Relaxed structures: SnGe7C4

The amount of P in SnGe7C4 was varied, by putting it in place of one C atom (site 3 of 4) in cells of 36 and 12 atoms. In each cell the atoms and the lattice relaxed.

P substituting for C (site 3 of 4) in SnGe7C4 (P3m1), 8.33% P, relaxed in PBEsol (VASP) (doubtful):
{"group": "P31m", "cell": {"a": 6.186, "c": 17.803}, "sites": [["C", "1a", 0, 0, 0.8004], ["C", "2b", "1/3", "2/3", 0.3528], ["C", "2b", "1/3", "2/3", 0.8028], ["C", "3c", 0, 0.3362, 0.5183], ["C", "3c", 0, 0.3777, 0.2029], ["Ge", "1a", 0, 0, 0.0447], ["Ge", "1a", 0, 0, 0.1883], ["Ge", "1a", 0, 0, 0.6891], ["Ge", "2b", "1/3", "2/3", 0.0311], ["Ge", "2b", "1/3", "2/3", 0.1684], ["Ge", "2b", "1/3", "2/3", 0.6913], ["Ge", "3c", 0, 0.3212, 0.9733], ["Ge", "3c", 0, 0.3307, 0.8359], ["Ge", "3c", 0, 0.3356, 0.6292], ["Ge", "3c", 0, 0.3916, 0.3123], ["P", "1a", 0, 0, 0.3376], ["Sn", "1a", 0, 0, 0.4798], ["Sn", "2b", "1/3", "2/3", 0.4759]]}

P substituting for C (site 3 of 4) in SnGe7C4 (P3m1), 25% P, relaxed in PBEsol (VASP):
12
Lattice="-1.8258 3.1623 0 -1.8258 -3.1623 0 0 0 18.258" pbc="T T T"
Ge -1.826 -1.054 0.483
Ge -1.826 -1.054 2.939
C -1.826 1.054 3.497
Ge -1.826 1.054 5.455
P -1.826 -1.054 6.447
Sn -1.826 -1.054 9.021
C -1.826 1.054 9.654
Ge -1.826 1.054 11.665
Ge -1.826 -1.054 12.706
C -1.826 -1.054 14.693
Ge -1.826 1.054 15.268
Ge -1.826 1.054 17.721
